Relaxed structures: YScO3

The crystal structure of YScO3 was changed from Pnma to Imma or P63/mmc. The composition was held, and the atoms and the lattice relaxed within each structure's symmetry.

YScO3 (Pnma), relaxed in SCAN+rVV10 (VASP):
{"group": "Pnma", "cell": {"a": 5.711, "b": 7.888, "c": 5.408}, "sites": [["O", "4c", 0.0566, 0.75, 0.13], ["O", "8d", 0.1934, 0.5679, 0.6898], ["Sc", "4a", 0, 0, 0], ["Y", "4c", 0.0645, 0.25, 0.4799]]}

YScO3 (Pnma), relaxed in BLYP (SIESTA):
{"group": "Pnma", "cell": {"a": 5.783, "b": 8.083, "c": 5.512}, "sites": [["O", "4c", 0.0586, 0.75, 0.1304], ["O", "8d", 0.1943, 0.5686, 0.692], ["Sc", "4a", 0, 0, 0], ["Y", "4c", 0.0592, 0.25, 0.4811]]}

YScO3 (Imma), relaxed in SCAN+rVV10 (VASP):
{"group": "Imma", "cell": {"a": 5.6, "b": 8.079, "c": 5.511}, "sites": [["O", "4e", 0, 0.25, 0.8643], ["O", "8g", 0.25, 0.0777, 0.25], ["Sc", "4a", 0, 0, 0], ["Y", "4e", 0, 0.25, 0.4659]]}

YScO3 (Imma), relaxed in r2SCAN+D3(BJ) (our DFT code):
{"group": "Imma", "cell": {"a": 5.584, "b": 8.065, "c": 5.501}, "sites": [["O", "4e", 0, 0.25, 0.8653], ["O", "8g", 0.25, 0.0773, 0.25], ["Sc", "4a", 0, 0, 0], ["Y", "4e", 0, 0.25, 0.4663]]}

YScO3 (P63/mmc), unstable to distortion according to a learned potential, relaxed in r2SCAN (our DFT code):
{"group": "P6_3/mmc", "cell": {"a": 3.565, "c": 12.27}, "sites": [["O", "2b", 0, 0, 0.25], ["O", "4f", "1/3", "2/3", 0.0825], ["Sc", "2c", "1/3", "2/3", 0.25], ["Y", "2a", 0, 0, 0]]}

YScO3 (P63/mmc), unstable to distortion according to a learned potential, relaxed in SCAN+rVV10 (VASP):
{"group": "P6_3/mmc", "cell": {"a": 3.56, "c": 12.248}, "sites": [["O", "2b", 0, 0, 0.25], ["O", "4f", "1/3", "2/3", 0.0822], ["Sc", "2c", "1/3", "2/3", 0.25], ["Y", "2a", 0, 0, 0]]}

YScO3 (P63/mmc), unstable to distortion according to a learned potential, relaxed in r2SCAN+D3(BJ) (our DFT code):
{"group": "P6_3/mmc", "cell": {"a": 3.557, "c": 12.227}, "sites": [["O", "2b", 0, 0, 0.25], ["O", "4f", "1/3", "2/3", 0.0824], ["Sc", "2c", "1/3", "2/3", 0.25], ["Y", "2a", 0, 0, 0]]}

YScO3 (P63/mmc), unstable to distortion according to a learned potential, relaxed in BLYP (SIESTA):
{"group": "P6_3/mmc", "cell": {"a": 3.612, "c": 12.531}, "sites": [["O", "2b", 0, 0, 0.25], ["O", "4f", "1/3", "2/3", 0.083], ["Sc", "2c", "1/3", "2/3", 0.25], ["Y", "2a", 0, 0, 0]]}
